MgLaPd2Si (I-4m2)

This crystal was modelled from MgLaPd2Ga (I-4m2) by replacing Ga by Si.

Structure relaxed by r2SCAN in our DFT code. Relaxed separately: PBEsol (our DFT code).

Computing times, on virtual CPUs of a shared AMD EPYC server
Method | k-points | One run
r2SCAN (our DFT code) | 9×9×9 | 56 s on 1 CPU
PBEsol (our DFT code) | 9×9×9 | 30 s on 1 CPU
TM (VASP) | 9×9×9 | not given
MS2 (VASP) | 9×9×9 | not given
HSE06 (our DFT code) | 7×7×7 | 49 s on 4 CPUs
One run is the wall time to compute the 5-atom cell from scratch, at fixed geometry with those k-points, plus any analysis of its bands, orbitals and charges, which differs between methods.

The plasma energy is the unscreened one, from the bands' slopes on the Fermi surface, which was sampled on a fine grid of its own, and not on the k-mesh. It is not the plasmon's energy, which is shifted by transitions between bands. Among metals that have been measured, Drude fits to optical data mostly come within 10% of such values for simple and noble metals. They are up to about 40% lower for transition metals and their compounds, and lower still for strongly correlated ones. The mean over directions is a root mean square, and can be far from the value in any one direction: here the values in the basal plane and along c differ by a factor of up to 1.6. The resistivity is only the part that phonons cause in a perfect, ordered crystal, by the Boltzmann equation with harmonic phonons and no thermal expansion. In tests, half of 74 compounds measured 1.1 to 2 times r2SCAN's value, or 1.2 to 2.1 times PBEsol's, in part from their defects. A quarter measured more, carbides often several times as much, and a few about a third less than was computed. With a mean free path under about 3 nm a real metal's resistivity begins to saturate. That is left out, and may be why PBEsol puts titanium's and vanadium's about 25% high. The mean over directions is the inverse of the mean conductivity, and is near a polycrystal's value.

The crystal is tetragonal (I-4m2). Its primitive cell in fractional coordinates:
a, b, c = 4.276, 4.276, 6.2 Å; α, β, γ = 110.17°, 110.17°, 90°
Mg 0.25 0.75 0.5
Si 0.75 0.25 0.5
Pd 0.6252 0.6252 0.2504
Pd 0.3748 0.3748 0.7496
La 0 0 0

Method | Formation energy (eV/atom) | Volume per atom (Å³) | Resistivity from phonons at 300 K (mean over directions), in μΩ cm | Drude plasma energy (mean over directions), in eV
r2SCAN | −0.737 | 19.80 | n/a | 4.13
PBEsol | −0.713 | 19.33 | 52.5 | 4.13

It has no band gap in r2SCAN. It has none in HSE06 either.

At 0 K, PBEsol finds no imaginary vibration in a supercell of 320 atoms, though the hybrid HSE06 in our DFT code finds it unstable against strain.